Tetragonal Cu4ZrTe4 from first principles

Cu4ZrTe4 was modelled from Cu4TiS4 (I-42m) by replacing S by Te, then replacing Ti by Zr.

Our DFT code relaxed the cell in r2SCAN, with our DFT code's soft PAW datasets, plane waves to 500 eV, Gaussian smearing of 0.1 eV. That geometry also served for the hybrid HSE06 (VASP). A copy was also relaxed with PBEsol (our DFT code) and the machine-learned potential PET-OMAD-S.

Computing times, on virtual CPUs of a shared AMD EPYC server
Method | k-points | One run
r2SCAN (our DFT code) | 7×7×7 | 2.3 min on 1 CPU
PBEsol (our DFT code) | 7×7×7 | 90 s on 1 CPU
r2SCAN+SOC (our DFT code) | 7×7×7 | 2.5 min on 2 CPUs
HSE06 (VASP) | 4×4×4 | not given
PET-OMAD-S | n/a | under 1 s on 1 CPU
One run is the wall time to compute the 9-atom cell from scratch, at fixed geometry with those k-points, plus any analysis of its bands, orbitals and charges, which differs between methods.

Spin-orbit coupling is left out of the properties listed below, though the crystal holds Te.

data_Cu4ZrTe4
_symmetry_space_group_name_H-M 'I-42m'
_symmetry_Int_Tables_number 121
_cell_length_a 6.028
_cell_length_b 6.028
_cell_length_c 12.306
_cell_angle_alpha 90
_cell_angle_beta 90
_cell_angle_gamma 90
loop_
_atom_site_label
_atom_site_fract_x
_atom_site_fract_y
_atom_site_fract_z
Te1 0.2367 0.2367 0.3719
Zr1 0 0 0
Cu1 0 0.5 0
Cu2 0 0 0.2345

At 0 K, r2SCAN finds no imaginary vibration at the zone centre.

Property | r2SCAN | HSE06 | PBEsol | PET-OMAD-S
Band gap (eV) | 1.37 | 2.01 | 1.12 | n/a
Formation energy (eV/atom) | −0.389 | n/a | −0.285 | −0.271
Volume per atom (Å³) | 24.84 | n/a | 23.93 | 24.13
Bulk modulus (GPa) | n/a | n/a | 62 | 58
Harmonic-mean electron mass (m_e) | 0.623 | n/a | 0.605 | n/a
Harmonic-mean hole mass (m_e) | 0.63 | n/a | 0.58 | n/a
Shear modulus (GPa) | n/a | n/a | 30 | 26
Debye temperature from elasticity (K) | n/a | n/a | 244 | 231
Highest TO phonon at Γ (cm⁻¹) | 250 | n/a | 253 | 248

In r2SCAN the gap is indirect; the valence edge is mainly Cu d, Te p and Zr d; the conduction edge is mainly Zr d and Te p.